Relaxed structures: ScIn2YN4

Biaxial strain was applied to ScIn2YN4 in the (11-20) plane. Positive strain is tensile. Indices refer to the conventional cell of the ordered crystal (P3m1). The atoms and the rest of the lattice relaxed, so that the only stress is the imposed one.

ScIn2YN4 (P3m1), relaxed in r2SCAN (VASP):
{"group": "P3m1", "cell": {"a": 3.652, "c": 10.959}, "sites": [["In", "1a", 0, 0, 0.7456], ["In", "1b", "1/3", "2/3", 0.9979], ["N", "1a", 0, 0, 0.0535], ["N", "1a", 0, 0, 0.5455], ["N", "1b", "1/3", "2/3", 0.3235], ["N", "1b", "1/3", "2/3", 0.7971], ["Sc", "1b", "1/3", "2/3", 0.5119], ["Y", "1a", 0, 0, 0.2658]]}

ScIn2YN4 (P3m1), relaxed in PBEsol (Quantum ESPRESSO):
{"group": "P3m1", "cell": {"a": 3.641, "c": 10.766}, "sites": [["In", "1a", 0, 0, 0.7452], ["In", "1b", "1/3", "2/3", 0.9994], ["N", "1a", 0, 0, 0.0531], ["N", "1a", 0, 0, 0.5421], ["N", "1b", "1/3", "2/3", 0.3238], ["N", "1b", "1/3", "2/3", 0.7954], ["Sc", "1b", "1/3", "2/3", 0.5132], ["Y", "1a", 0, 0, 0.2684]]}

ScIn2YN4 (P3m1), -3% biaxial strain in the (11-20) plane, relaxed in r2SCAN (VASP):
{"group": "Cm", "cell": {"a": 6.136, "b": 3.782, "c": 10.631, "beta": 90.0}, "sites": [["In", "2a", 0.3363, 0, 0.0004], ["In", "2a", 0.4964, 0.5, 0.7474], ["N", "2a", 0.3381, 0, 0.3222], ["N", "2a", 0.3402, 0, 0.7933], ["N", "2a", 0.4934, 0.5, 0.0506], ["N", "2a", 0.4961, 0.5, 0.5416], ["Sc", "2a", 0.3384, 0, 0.5154], ["Y", "2a", 0.4945, 0.5, 0.2699]]}

ScIn2YN4 (P3m1), -3% biaxial strain in the (11-20) plane, relaxed in PBEsol (Quantum ESPRESSO):
{"group": "Cm", "cell": {"a": 6.117, "b": 3.772, "c": 10.447, "beta": 90.0}, "sites": [["In", "2a", 0.3362, 0, 0.0021], ["In", "2a", 0.4962, 0.5, 0.7475], ["N", "2a", 0.3382, 0, 0.3223], ["N", "2a", 0.3402, 0, 0.7915], ["N", "2a", 0.493, 0.5, 0.0497], ["N", "2a", 0.4963, 0.5, 0.5383], ["Sc", "2a", 0.3388, 0, 0.5169], ["Y", "2a", 0.4945, 0.5, 0.2725]]}

ScIn2YN4 (P3m1), -1.5% biaxial strain in the (11-20) plane, relaxed in r2SCAN (VASP):
{"group": "Cm", "cell": {"a": 6.231, "b": 3.714, "c": 10.795, "beta": 90.0}, "sites": [["In", "2a", 0.3347, 0, 0.9991], ["In", "2a", 0.4984, 0.5, 0.7464], ["N", "2a", 0.3354, 0, 0.3229], ["N", "2a", 0.3366, 0, 0.7954], ["N", "2a", 0.497, 0.5, 0.0522], ["N", "2a", 0.4982, 0.5, 0.5436], ["Sc", "2a", 0.3357, 0, 0.5135], ["Y", "2a", 0.4974, 0.5, 0.2677]]}

ScIn2YN4 (P3m1), -1.5% biaxial strain in the (11-20) plane, relaxed in PBEsol (Quantum ESPRESSO):
{"group": "Cm", "cell": {"a": 6.212, "b": 3.704, "c": 10.608, "beta": 90.0}, "sites": [["In", "2a", 0.3347, 0, 0.0006], ["In", "2a", 0.4983, 0.5, 0.7462], ["N", "2a", 0.3355, 0, 0.3232], ["N", "2a", 0.3366, 0, 0.7935], ["N", "2a", 0.4968, 0.5, 0.0516], ["N", "2a", 0.4983, 0.5, 0.5403], ["Sc", "2a", 0.3358, 0, 0.515], ["Y", "2a", 0.4974, 0.5, 0.2704]]}

ScIn2YN4 (P3m1), +1.5% biaxial strain in the (11-20) plane, relaxed in r2SCAN (VASP):
{"group": "Cm", "cell": {"a": 6.421, "b": 3.598, "c": 11.124, "beta": 90.0}, "sites": [["In", "2a", 0.1679, 0.5, 0.0031], ["In", "2a", 0.4988, 0.5, 0.255], ["N", "2a", 0.1682, 0.5, 0.676], ["N", "2a", 0.1695, 0.5, 0.2013], ["N", "2a", 0.4976, 0.5, 0.9454], ["N", "2a", 0.4985, 0.5, 0.4528], ["Sc", "2a", 0.1684, 0.5, 0.4896], ["Y", "2a", 0.4977, 0.5, 0.7359]]}

ScIn2YN4 (P3m1), +1.5% biaxial strain in the (11-20) plane, relaxed in PBEsol (Quantum ESPRESSO):
{"group": "Cm", "cell": {"a": 6.401, "b": 3.585, "c": 10.931, "beta": 90.0}, "sites": [["In", "2a", 0.1679, 0.5, 0.0017], ["In", "2a", 0.4986, 0.5, 0.2555], ["N", "2a", 0.1683, 0.5, 0.6758], ["N", "2a", 0.1695, 0.5, 0.2029], ["N", "2a", 0.4974, 0.5, 0.9456], ["N", "2a", 0.4985, 0.5, 0.456], ["Sc", "2a", 0.1686, 0.5, 0.4884], ["Y", "2a", 0.4977, 0.5, 0.7334]]}

ScIn2YN4 (P3m1), +3% biaxial strain in the (11-20) plane, relaxed in r2SCAN (VASP):
{"group": "Cm", "cell": {"a": 6.516, "b": 3.55, "c": 11.288, "beta": 90.0}, "sites": [["In", "2a", 0.169, 0.5, 0.004], ["In", "2a", 0.4978, 0.5, 0.2555], ["N", "2a", 0.1693, 0.5, 0.6757], ["N", "2a", 0.172, 0.5, 0.2], ["N", "2a", 0.4958, 0.5, 0.9444], ["N", "2a", 0.4974, 0.5, 0.4513], ["Sc", "2a", 0.1697, 0.5, 0.4909], ["Y", "2a", 0.4956, 0.5, 0.7373]]}

ScIn2YN4 (P3m1), +3% biaxial strain in the (11-20) plane, relaxed in PBEsol (Quantum ESPRESSO):
{"group": "Cm", "cell": {"a": 6.496, "b": 3.535, "c": 11.093, "beta": 90.0}, "sites": [["In", "2a", 0.169, 0.5, 0.0027], ["In", "2a", 0.4976, 0.5, 0.256], ["N", "2a", 0.1695, 0.5, 0.6754], ["N", "2a", 0.1721, 0.5, 0.2014], ["N", "2a", 0.4955, 0.5, 0.9445], ["N", "2a", 0.4974, 0.5, 0.4543], ["Sc", "2a", 0.1701, 0.5, 0.4899], ["Y", "2a", 0.4956, 0.5, 0.735]]}

ScIn2YN4 (P3m1), +3% biaxial strain in the (11-20) plane, other dimensions held, relaxed in r2SCAN (VASP):
{"group": "Cm", "cell": {"a": 6.516, "b": 3.652, "c": 11.288, "beta": 90.0}, "sites": [["In", "2a", 0.1676, 0.5, 0.0035], ["In", "2a", 0.4991, 0.5, 0.2555], ["N", "2a", 0.168, 0.5, 0.6759], ["N", "2a", 0.1693, 0.5, 0.201], ["N", "2a", 0.498, 0.5, 0.9445], ["N", "2a", 0.4987, 0.5, 0.4526], ["Sc", "2a", 0.1681, 0.5, 0.4906], ["Y", "2a", 0.4978, 0.5, 0.7355]]}

ScIn2YN4 (P3m1), +3% biaxial strain in the (11-20) plane, other dimensions held, relaxed in PBEsol (Quantum ESPRESSO):
{"group": "Cm", "cell": {"a": 6.496, "b": 3.641, "c": 11.093, "beta": 90.0}, "sites": [["In", "2a", 0.1676, 0.5, 0.0021], ["In", "2a", 0.499, 0.5, 0.256], ["N", "2a", 0.1681, 0.5, 0.6757], ["N", "2a", 0.1693, 0.5, 0.2026], ["N", "2a", 0.4978, 0.5, 0.9445], ["N", "2a", 0.4988, 0.5, 0.4558], ["Sc", "2a", 0.1683, 0.5, 0.4896], ["Y", "2a", 0.4978, 0.5, 0.733]]}
